Monoclinic CaCrCl5 from first principles

This crystal was derived from CaTiCl5 (C2/c; itself made from CaTiF5 by substitution) by replacing Ti by Cr.

Structure relaxed by PBEsol in the program Quantum ESPRESSO. Also run on that structure: PBE (VASP). Relaxed separately: the machine-learned potential PET-OMat-S.

Computing times, on virtual CPUs of a shared server
Method | k-points | One run
PBEsol (Quantum ESPRESSO) | 5×5×4 | 4.8 min on 16 CPUs
PBE (VASP) | 5×5×4 | not given
PET-OMat-S | n/a | under 1 s on 1 CPU
One run is the wall time to compute the 14-atom cell from scratch, at fixed geometry with those k-points, plus any analysis of its bands, orbitals and charges, which differs between methods.

A machine-learned potential finds that this structure, once disturbed, distorts and gains at least 14 meV per atom. The spins were started parallel, and another order may lie lower.

The crystal is monoclinic (C2/c). Its primitive cell in extended XYZ format, in Å:
14
Lattice="-2.127 -3.8077 -4.8598 -2.127 3.8077 -4.8598 9.0436 0 -0.0735" pbc="T T T"
Cl 0.168 0.579 -2.207
Cl 0.1 0.579 -7.549
Cl 4.622 -0.579 -7.586
Cl 4.689 -0.579 -2.244
Cl 0.134 3.161 -4.878
Cl 4.656 -3.161 -4.915
Cl 2.771 1.574 -4.343
Cl 6.54 1.574 -5.487
Cl 2.018 -1.574 -5.45
Cl -1.751 -1.574 -4.306
Ca 0.134 0.358 -4.878
Ca 4.656 -0.358 -4.915
Cr 0 0 0
Cr 4.522 0 -0.037

Ca has 7 Cl at 2.68 to 2.95 Å; Cr has 6 Cl at 2.29 to 2.35 Å.

Method | Band gap (eV) | Formation energy (eV/atom) | Spin moment per atom (μB) | Volume per atom (Å³)
PBEsol | 0.52 | −1.621 | 0.43 | 23.99
PET-OMat-S | n/a | −1.762 | n/a | 25.71
PBE | 0.69 | n/a | 0.43 | n/a

In PBEsol the valence edge is mainly Cr d and Cl p; the conduction edge is mainly Cr d.

At 0 K, PET-OMat-S finds it unstable, with imaginary vibration at the zone centre (down to 26i cm⁻¹).